Relaxed structures: InGaBSb3

Films of InGaBSb3 with (100) faces were cut to different thicknesses. Each has the bulk's composition, and bare surfaces. Indices refer to the conventional cell of the ordered crystal (Imm2). The in-plane lattice was held at the bulk's, and all atoms relaxed.

The (100) surface of InGaBSb3 (Imm2), 4.1 Å film, relaxed in r2SCAN:
12
Lattice="4.1858 0 0 0 18.4716 0 0 0 15.0716" pbc="T T F"
Sb 0 16.683 4.898
In 2.093 15.571 6.311
Ga 0 0.22 6.539
Sb 0 4.448 6.736
B 2.093 3.391 7.178
Sb 0 10.483 7.406
Sb 2.093 1.248 7.666
B 0 12.627 7.893
Sb 2.093 13.684 8.336
Ga 2.093 9.455 8.533
In 0 6.335 8.761
Sb 2.093 7.448 10.174

The (100) surface of InGaBSb3 (Imm2), 4.1 Å film, relaxed in PBEsol:
12
Lattice="4.1636 0 0 0 18.3883 0 0 0 15.0716" pbc="T T F"
Sb 0 16.694 4.921
In 2.082 15.539 6.305
Ga 0 0.218 6.668
Sb 0 4.366 6.848
Sb 0 10.407 7.228
B 2.082 3.343 7.315
Sb 2.082 1.213 7.844
B 0 12.537 7.756
Sb 2.082 13.561 8.224
Ga 2.082 9.412 8.403
In 0 6.345 8.767
Sb 2.082 7.5 10.151

The (100) surface of InGaBSb3 (Imm2), 6.2 Å film, relaxed in r2SCAN:
18
Lattice="4.1858 0 0 0 18.4716 0 0 0 17.1432" pbc="T T F"
Sb 0 17.275 6.098
Sb 0 4.03 6.173
Sb 0 11.133 6.446
In 2.093 15.586 6.776
B 2.093 3.136 6.967
Ga 2.093 9.641 6.975
Sb 2.093 1.563 8.572
In 0 5.57 8.572
Sb 2.093 7.54 8.572
B 0 12.108 8.572
Sb 2.093 13.393 8.572
Ga 0 18.322 8.572
B 2.093 3.136 10.176
Ga 2.093 9.641 10.168
In 2.093 15.586 10.367
Sb 0 11.133 10.697
Sb 0 4.03 10.97
Sb 0 17.275 11.045

The (100) surface of InGaBSb3 (Imm2), 6.2 Å film, relaxed in PBEsol:
18
Lattice="4.1636 0 0 0 18.3883 0 0 0 17.1432" pbc="T T F"
Sb 0 17.21 6.101
Sb 0 3.995 6.178
Sb 0 11.117 6.449
In 2.082 15.504 6.808
B 2.082 3.131 6.985
Ga 2.082 9.623 7.014
Sb 2.082 1.558 8.572
In 0 5.497 8.572
Sb 2.082 7.5 8.572
B 0 12.05 8.572
Sb 2.082 13.299 8.572
Ga 0 18.222 8.572
Ga 2.082 9.623 10.129
B 2.082 3.131 10.158
In 2.082 15.504 10.335
Sb 0 11.117 10.694
Sb 0 3.995 10.965
Sb 0 17.21 11.043

The (100) surface of InGaBSb3 (Imm2), 8.3 Å film, relaxed in r2SCAN:
24
Lattice="4.1858 0 0 0 18.4716 0 0 0 19.2149" pbc="T T F"
Sb 0 3.73 6.213
Sb 0 11.175 6.314
Sb 0 17.494 6.289
Ga 2.093 9.718 6.875
In 2.093 15.844 6.997
B 2.093 3.006 7.171
In 0 5.708 8.26
Sb 2.093 7.565 8.33
B 0 12.231 8.378
Sb 2.093 13.482 8.496
Ga 0 0 8.771
Sb 2.093 1.639 8.963
Sb 0 10.875 10.252
Ga 2.093 9.236 10.444
Sb 0 4.247 10.719
B 2.093 2.995 10.836
Sb 0 16.801 10.885
In 2.093 14.944 10.955
B 0 12.242 12.044
In 0 6.608 12.218
Ga 0 0.483 12.34
Sb 2.093 1.939 12.901
Sb 2.093 8.258 12.926
Sb 2.093 12.966 13.002

The (100) surface of InGaBSb3 (Imm2), 8.3 Å film, relaxed in PBEsol:
24
Lattice="4.1636 0 0 0 18.3883 0 0 0 19.2149" pbc="T T F"
Sb 0 3.551 6.23
Sb 0 11.129 6.269
Sb 0 17.595 6.431
Ga 2.082 9.68 6.893
In 2.082 15.906 7.123
B 2.082 2.929 7.234
In 0 5.554 8.23
Sb 2.082 7.448 8.222
B 0 12.223 8.285
Sb 2.082 13.446 8.45
Ga 0 0.001 8.967
Sb 2.082 1.673 9.089
Sb 0 10.867 10.126
Ga 2.082 9.196 10.248
Sb 0 4.252 10.765
B 2.082 3.029 10.93
In 2.082 14.748 10.985
Sb 0 16.642 10.993
B 0 12.123 11.981
In 0 6.712 12.091
Ga 0 0.486 12.322
Sb 2.082 8.401 12.784
Sb 2.082 1.934 12.946
Sb 2.082 12.746 12.985
